Relaxed structures: Pt2Ni3Sn4

In Pt2Ni3Sn4, every Sn atom was replaced by Ge, In or Pb. Each began in the structure of Pt2Ni3Sn4, and the atoms and the lattice relaxed within its symmetry.

Pt2Ni3Sn4 (P3m1), relaxed in r2SCAN (our DFT code):
{"group": "P3m1", "cell": {"a": 4.165, "c": 10.446}, "sites": [["Ni", "1a", 0, 0, 0.4995], ["Ni", "1a", 0, 0, 0.9998], ["Ni", "1b", "1/3", "2/3", 0.6197], ["Pt", "1a", 0, 0, 0.2478], ["Pt", "1a", 0, 0, 0.7527], ["Sn", "1b", "1/3", "2/3", 0.3718], ["Sn", "1b", "1/3", "2/3", 0.8847], ["Sn", "1c", "2/3", "1/3", 0.1148], ["Sn", "1c", "2/3", "1/3", 0.611]]}

Pt2Ni3Sn4 (P3m1), relaxed in PBEsol (our DFT code):
{"group": "P3m1", "cell": {"a": 4.151, "c": 10.383}, "sites": [["Ni", "1a", 0, 0, 0.4992], ["Ni", "1a", 0, 0, 0.9997], ["Ni", "1b", "1/3", "2/3", 0.621], ["Pt", "1a", 0, 0, 0.2476], ["Pt", "1a", 0, 0, 0.7525], ["Sn", "1b", "1/3", "2/3", 0.3715], ["Sn", "1b", "1/3", "2/3", 0.8855], ["Sn", "1c", "2/3", "1/3", 0.1147], ["Sn", "1c", "2/3", "1/3", 0.6101]]}

Pt2Ni3Sn4 (P3m1), relaxed in LDA (VASP):
{"group": "P3m1", "cell": {"a": 4.117, "c": 10.319}, "sites": [["Ni", "1a", 0, 0, 0.4991], ["Ni", "1a", 0, 0, 0.9997], ["Ni", "1b", "1/3", "2/3", 0.6213], ["Pt", "1a", 0, 0, 0.2475], ["Pt", "1a", 0, 0, 0.7527], ["Sn", "1b", "1/3", "2/3", 0.3722], ["Sn", "1b", "1/3", "2/3", 0.8859], ["Sn", "1c", "2/3", "1/3", 0.1139], ["Sn", "1c", "2/3", "1/3", 0.6095]]}

Pt2Ni3Sn4 (P3m1), relaxed in r2SCAN+rVV10 (our DFT code):
{"group": "P3m1", "cell": {"a": 4.148, "c": 10.406}, "sites": [["Ni", "1a", 0, 0, 0.4993], ["Ni", "1a", 0, 0, 0.9998], ["Ni", "1b", "1/3", "2/3", 0.6204], ["Pt", "1a", 0, 0, 0.2477], ["Pt", "1a", 0, 0, 0.7527], ["Sn", "1b", "1/3", "2/3", 0.3719], ["Sn", "1b", "1/3", "2/3", 0.8852], ["Sn", "1c", "2/3", "1/3", 0.1145], ["Sn", "1c", "2/3", "1/3", 0.6103]]}

Pt2Ni3Sn4 (P3m1), relaxed in r2SCAN-L (VASP):
{"group": "P3m1", "cell": {"a": 4.192, "c": 10.525}, "sites": [["Ni", "1a", 0, 0, 0.4995], ["Ni", "1a", 0, 0, 0.9999], ["Ni", "1b", "1/3", "2/3", 0.6197], ["Pt", "1a", 0, 0, 0.2479], ["Pt", "1a", 0, 0, 0.7532], ["Sn", "1b", "1/3", "2/3", 0.3721], ["Sn", "1b", "1/3", "2/3", 0.885], ["Sn", "1c", "2/3", "1/3", 0.1143], ["Sn", "1c", "2/3", "1/3", 0.6102]]}

Pt2Ni3Sn4 (P3m1), relaxed in HSE06 (our DFT code):
{"group": "P3m1", "cell": {"a": 4.147, "c": 10.467}, "sites": [["Ni", "1a", 0, 0, 0.499], ["Ni", "1a", 0, 0, 0.9997], ["Ni", "1b", "1/3", "2/3", 0.6198], ["Pt", "1a", 0, 0, 0.2477], ["Pt", "1a", 0, 0, 0.7523], ["Sn", "1b", "1/3", "2/3", 0.3726], ["Sn", "1b", "1/3", "2/3", 0.8838], ["Sn", "1c", "2/3", "1/3", 0.1152], ["Sn", "1c", "2/3", "1/3", 0.6117]]}

Pt2Ni3Sn4 (P3m1), relaxed in AM05 (SIESTA):
{"group": "P3m1", "cell": {"a": 4.171, "c": 10.366}, "sites": [["Ni", "1a", 0, 0, 0.4994], ["Ni", "1a", 0, 0, 0.9995], ["Ni", "1b", "1/3", "2/3", 0.622], ["Pt", "1a", 0, 0, 0.2473], ["Pt", "1a", 0, 0, 0.7524], ["Sn", "1b", "1/3", "2/3", 0.3711], ["Sn", "1b", "1/3", "2/3", 0.8863], ["Sn", "1c", "2/3", "1/3", 0.1143], ["Sn", "1c", "2/3", "1/3", 0.6095]]}

Pt2Ni3Ge4 (P3m1), relaxed in PBEsol (our DFT code):
{"group": "P3m1", "cell": {"a": 3.842, "c": 10.24}, "sites": [["Ge", "1b", "1/3", "2/3", 0.3751], ["Ge", "1b", "1/3", "2/3", 0.8877], ["Ge", "1c", "2/3", "1/3", 0.113], ["Ge", "1c", "2/3", "1/3", 0.604], ["Ni", "1a", 0, 0, 0.0034], ["Ni", "1a", 0, 0, 0.4961], ["Ni", "1b", "1/3", "2/3", 0.6151], ["Pt", "1a", 0, 0, 0.2477], ["Pt", "1a", 0, 0, 0.7597]]}

Pt2Ni3Ge4 (P3m1), relaxed in r2SCAN+rVV10 (our DFT code):
{"group": "P3m1", "cell": {"a": 3.838, "c": 10.262}, "sites": [["Ge", "1b", "1/3", "2/3", 0.3756], ["Ge", "1b", "1/3", "2/3", 0.8875], ["Ge", "1c", "2/3", "1/3", 0.113], ["Ge", "1c", "2/3", "1/3", 0.6047], ["Ni", "1a", 0, 0, 0.0035], ["Ni", "1a", 0, 0, 0.496], ["Ni", "1b", "1/3", "2/3", 0.6138], ["Pt", "1a", 0, 0, 0.2478], ["Pt", "1a", 0, 0, 0.7599]]}

Pt2Ni3Ge4 (P3m1), relaxed in HSE06 (our DFT code):
{"group": "P3m1", "cell": {"a": 3.844, "c": 10.273}, "sites": [["Ge", "1b", "1/3", "2/3", 0.3757], ["Ge", "1b", "1/3", "2/3", 0.8863], ["Ge", "1c", "2/3", "1/3", 0.1138], ["Ge", "1c", "2/3", "1/3", 0.6071], ["Ni", "1a", 0, 0, 0.0028], ["Ni", "1a", 0, 0, 0.4964], ["Ni", "1b", "1/3", "2/3", 0.613], ["Pt", "1a", 0, 0, 0.2482], ["Pt", "1a", 0, 0, 0.7585]]}

Pt2Ni3In4 (P3m1), relaxed in PBEsol (our DFT code):
{"group": "P3m1", "cell": {"a": 4.16, "c": 10.356}, "sites": [["In", "1b", "1/3", "2/3", 0.3733], ["In", "1b", "1/3", "2/3", 0.8899], ["In", "1c", "2/3", "1/3", 0.1155], ["In", "1c", "2/3", "1/3", 0.5967], ["Ni", "1a", 0, 0, 0.498], ["Ni", "1a", 0, 0, 0.9974], ["Ni", "1b", "1/3", "2/3", 0.635], ["Pt", "1a", 0, 0, 0.2456], ["Pt", "1a", 0, 0, 0.7504]]}

Pt2Ni3In4 (P3m1), relaxed in r2SCAN+rVV10 (our DFT code):
{"group": "P3m1", "cell": {"a": 4.156, "c": 10.39}, "sites": [["In", "1b", "1/3", "2/3", 0.374], ["In", "1b", "1/3", "2/3", 0.8897], ["In", "1c", "2/3", "1/3", 0.1152], ["In", "1c", "2/3", "1/3", 0.5961], ["Ni", "1a", 0, 0, 0.498], ["Ni", "1a", 0, 0, 0.9976], ["Ni", "1b", "1/3", "2/3", 0.635], ["Pt", "1a", 0, 0, 0.2456], ["Pt", "1a", 0, 0, 0.7507]]}

Pt2Ni3In4 (P3m1), relaxed in HSE06 (our DFT code):
{"group": "P3m1", "cell": {"a": 4.159, "c": 10.541}, "sites": [["In", "1b", "1/3", "2/3", 0.3749], ["In", "1b", "1/3", "2/3", 0.8868], ["In", "1c", "2/3", "1/3", 0.1162], ["In", "1c", "2/3", "1/3", 0.5985], ["Ni", "1a", 0, 0, 0.498], ["Ni", "1a", 0, 0, 0.9977], ["Ni", "1b", "1/3", "2/3", 0.6339], ["Pt", "1a", 0, 0, 0.2456], ["Pt", "1a", 0, 0, 0.7501]]}

Pt2Ni3Pb4 (P3m1), relaxed in PBEsol (our DFT code):
{"group": "P3m1", "cell": {"a": 4.304, "c": 10.474}, "sites": [["Ni", "1a", 0, 0, 0.5012], ["Ni", "1a", 0, 0, 0.9982], ["Ni", "1b", "1/3", "2/3", 0.6261], ["Pb", "1b", "1/3", "2/3", 0.3687], ["Pb", "1b", "1/3", "2/3", 0.8875], ["Pb", "1c", "2/3", "1/3", 0.1152], ["Pb", "1c", "2/3", "1/3", 0.6072], ["Pt", "1a", 0, 0, 0.2472], ["Pt", "1a", 0, 0, 0.7506]]}

Pt2Ni3Pb4 (P3m1), relaxed in LDA (VASP):
{"group": "P3m1", "cell": {"a": 4.265, "c": 10.405}, "sites": [["Ni", "1a", 0, 0, 0.5009], ["Ni", "1a", 0, 0, 0.9982], ["Ni", "1b", "1/3", "2/3", 0.6264], ["Pb", "1b", "1/3", "2/3", 0.3696], ["Pb", "1b", "1/3", "2/3", 0.8878], ["Pb", "1c", "2/3", "1/3", 0.1144], ["Pb", "1c", "2/3", "1/3", 0.6067], ["Pt", "1a", 0, 0, 0.2471], ["Pt", "1a", 0, 0, 0.7507]]}

Pt2Ni3Pb4 (P3m1), relaxed in r2SCAN+rVV10 (our DFT code):
{"group": "P3m1", "cell": {"a": 4.302, "c": 10.508}, "sites": [["Ni", "1a", 0, 0, 0.5014], ["Ni", "1a", 0, 0, 0.9984], ["Ni", "1b", "1/3", "2/3", 0.6253], ["Pb", "1b", "1/3", "2/3", 0.3691], ["Pb", "1b", "1/3", "2/3", 0.8868], ["Pb", "1c", "2/3", "1/3", 0.1151], ["Pb", "1c", "2/3", "1/3", 0.6073], ["Pt", "1a", 0, 0, 0.2474], ["Pt", "1a", 0, 0, 0.751]]}

Pt2Ni3Pb4 (P3m1), relaxed in r2SCAN-L (VASP):
{"group": "P3m1", "cell": {"a": 4.369, "c": 10.624}, "sites": [["Ni", "1a", 0, 0, 0.5021], ["Ni", "1a", 0, 0, 0.998], ["Ni", "1b", "1/3", "2/3", 0.6263], ["Pb", "1b", "1/3", "2/3", 0.3688], ["Pb", "1b", "1/3", "2/3", 0.8871], ["Pb", "1c", "2/3", "1/3", 0.1148], ["Pb", "1c", "2/3", "1/3", 0.6061], ["Pt", "1a", 0, 0, 0.2473], ["Pt", "1a", 0, 0, 0.7511]]}

Pt2Ni3Pb4 (P3m1), relaxed in HSE06 (our DFT code):
{"group": "P3m1", "cell": {"a": 4.301, "c": 10.577}, "sites": [["Ni", "1a", 0, 0, 0.5012], ["Ni", "1a", 0, 0, 0.9984], ["Ni", "1b", "1/3", "2/3", 0.6231], ["Pb", "1b", "1/3", "2/3", 0.3699], ["Pb", "1b", "1/3", "2/3", 0.8851], ["Pb", "1c", "2/3", "1/3", 0.1156], ["Pb", "1c", "2/3", "1/3", 0.6103], ["Pt", "1a", 0, 0, 0.2476], ["Pt", "1a", 0, 0, 0.7504]]}

Pt2Ni3Pb4 (P3m1), relaxed in AM05 (SIESTA):
{"group": "P3m1", "cell": {"a": 4.333, "c": 10.466}, "sites": [["Ni", "1a", 0, 0, 0.5017], ["Ni", "1a", 0, 0, 0.9983], ["Ni", "1b", "1/3", "2/3", 0.6261], ["Pb", "1b", "1/3", "2/3", 0.368], ["Pb", "1b", "1/3", "2/3", 0.8884], ["Pb", "1c", "2/3", "1/3", 0.1151], ["Pb", "1c", "2/3", "1/3", 0.6068], ["Pt", "1a", 0, 0, 0.2469], ["Pt", "1a", 0, 0, 0.7506]]}

Pt2Ni3Pb4 (P3m1), held on the lattice of Pt2Ni3Sn4, relaxed in r2SCAN (our DFT code):
{"group": "P3m1", "cell": {"a": 4.165, "c": 10.446}, "sites": [["Ni", "1a", 0, 0, 0.4993], ["Ni", "1a", 0, 0, 0.9989], ["Ni", "1b", "1/3", "2/3", 0.6297], ["Pb", "1b", "1/3", "2/3", 0.371], ["Pb", "1b", "1/3", "2/3", 0.8888], ["Pb", "1c", "2/3", "1/3", 0.1131], ["Pb", "1c", "2/3", "1/3", 0.6024], ["Pt", "1a", 0, 0, 0.2465], ["Pt", "1a", 0, 0, 0.7522]]}

Pt2Ni3Pb4 (P3m1), held on the lattice of Pt2Ni3Sn4, relaxed in PBEsol (our DFT code):
{"group": "P3m1", "cell": {"a": 4.151, "c": 10.383}, "sites": [["Ni", "1a", 0, 0, 0.499], ["Ni", "1a", 0, 0, 0.9989], ["Ni", "1b", "1/3", "2/3", 0.6305], ["Pb", "1b", "1/3", "2/3", 0.3707], ["Pb", "1b", "1/3", "2/3", 0.8895], ["Pb", "1c", "2/3", "1/3", 0.1131], ["Pb", "1c", "2/3", "1/3", 0.6019], ["Pt", "1a", 0, 0, 0.2464], ["Pt", "1a", 0, 0, 0.752]]}

Pt2Ni3Pb4 (P3m1), held on the lattice of Pt2Ni3Sn4, relaxed in r2SCAN+rVV10 (our DFT code):
{"group": "P3m1", "cell": {"a": 4.148, "c": 10.406}, "sites": [["Ni", "1a", 0, 0, 0.499], ["Ni", "1a", 0, 0, 0.9989], ["Ni", "1b", "1/3", "2/3", 0.6302], ["Pb", "1b", "1/3", "2/3", 0.3711], ["Pb", "1b", "1/3", "2/3", 0.8891], ["Pb", "1c", "2/3", "1/3", 0.1129], ["Pb", "1c", "2/3", "1/3", 0.6019], ["Pt", "1a", 0, 0, 0.2465], ["Pt", "1a", 0, 0, 0.7522]]}

Pt2Ni3Pb4 (P3m1), held on the lattice of Pt2Ni3Sn4, relaxed in HSE06 (our DFT code):
{"group": "P3m1", "cell": {"a": 4.147, "c": 10.466}, "sites": [["Ni", "1a", 0, 0, 0.4987], ["Ni", "1a", 0, 0, 0.999], ["Ni", "1b", "1/3", "2/3", 0.6283], ["Pb", "1b", "1/3", "2/3", 0.3718], ["Pb", "1b", "1/3", "2/3", 0.8877], ["Pb", "1c", "2/3", "1/3", 0.1133], ["Pb", "1c", "2/3", "1/3", 0.6045], ["Pt", "1a", 0, 0, 0.2466], ["Pt", "1a", 0, 0, 0.7519]]}
